Crystal record: Ni2CuAl5 (Pm)

The starting structure is that of Al (Fm-3m), with 1/4 of the Al replaced by Ni and 1/8 of the Al replaced by Cu in one ordered arrangement.

Method
VASP relaxed the cell in PBEsol, with PBE PAW potentials (Al, Ni, Cu), a 500 eV cutoff, Gaussian smearing of 0.1 eV.

Computing times, on virtual CPUs of a shared server
Method | k-points | One run
PBEsol (VASP) | 8×12×4 | 3.7 min on 1 CPU
rSCAN (VASP) | 8×12×4 | 3.1 min on 8 CPUs
One run is the wall time to compute the 8-atom cell from scratch, at fixed geometry with those k-points, plus any analysis of its bands, orbitals and charges, which differs between methods.

The density of states is a broadened average over interpolated bands, and can be 20% or more from the value at the Fermi level itself. The properties listed below are for a state with no moment on Ni.

Structure
{"space_group": "Pm (No. 6)", "abc_angstrom": [4.392, 2.87, 8.684], "angles": [90, 104.42, 90], "sites": [["Al", "1a", 0.0085, 0, 0.0088], ["Al", "1b", 0.7075, 0.5, 0.733], ["Al", "1b", 0.3438, 0.5, 0.2655], ["Al", "1a", 0.2267, 0, 0.7553], ["Al", "1b", 0.9372, 0.5, 0.4799], ["Ni", "1a", 0.4215, 0, 0.5039], ["Ni", "1a", 0.8351, 0, 0.2504], ["Cu", "1b", 0.5197, 0.5, 0.0032]]}

Properties
Method | Formation energy (eV/atom) | Volume per atom (Å³) | Density of states at E_F (states/eV per atom)
PBEsol | −0.308 | 13.25 | 0.36

It has no band gap in PBEsol. The machine-learned potential SevenNet-0 has no result, as it relaxes the parent to another structure. The force field EAM has no result, as it relaxes the crystal to another structure.